Computed properties of BaAl2HfO6 (P4/mmm)

BaAl2HfO6 was derived from BaAl2ZrO6 (P4/mmm; itself made from LaAlO3 by substitution) by replacing Zr by Hf.

How was it computed?
We optimised the atoms and lattice with plane-wave PBE in VASP, keeping the symmetry. We then ran the hybrid HSE06 (VASP) on the result. For comparison we relaxed it with the machine-learned potential MACE-MPA-0.

Computing times, on virtual CPUs of a shared server
Method | k-points | One run
PBE (VASP) | 8×8×4 | 3.2 min on 1 CPU
r2SCAN (VASP) | 8×8×4 | 15 min on 1 CPU
HSE06 (VASP) | 4×4×2 | 11 min on 4 CPUs
MACE-MPA-0 | n/a | under 1 s on 1 CPU
One run is the wall time to compute the 10-atom cell from scratch, at fixed geometry with those k-points, plus any analysis of its bands, orbitals and charges, which differs between methods.

A machine-learned potential finds that this structure, once disturbed, distorts and gains at least 158 meV per atom. In PBE, the valence edge lies off the points of symmetry and was only roughly located, which at times puts the hole mass 10% or more off.

Where are the atoms?
The crystal is tetragonal (P4/mmm). Its primitive cell in POSCAR format:
BaAl2HfO6
1.0
3.7748 0 0
0 3.7748 0
0 0 7.5236
O Al Hf Ba
6 2 1 1
Direct
0.5 0 0.7902
0 0.5 0.7902
0 0 0
0.5 0 0.2098
0 0.5 0.2098
0 0 0.5
0 0 0.7598
0 0 0.2402
0.5 0.5 0
0.5 0.5 0.5

Al has 6 O at 1.81 to 1.95 Å.

What does the calculation predict?
Property | Method and value
Band gap (eV) | PBE gives 2.04, HSE06 gives 3.37
Formation energy (eV/atom) | PBE gives −2.835, MACE-MPA-0 gives −2.970
Volume per atom (Å³) | PBE gives 10.72, MACE-MPA-0 gives 10.84
Bulk modulus (GPa) | MACE-MPA-0 gives 180
Harmonic-mean electron mass (m_e) | PBE gives 0.543
Harmonic-mean hole mass (m_e) | PBE gives 2.06

In PBE the gap is indirect; the valence edge is mainly O p; the conduction edge is mainly Hf d.

What is known of its stability?
At 0 K, MACE-MPA-0 finds it unstable, with imaginary vibration at the zone centre (down to 181i cm⁻¹).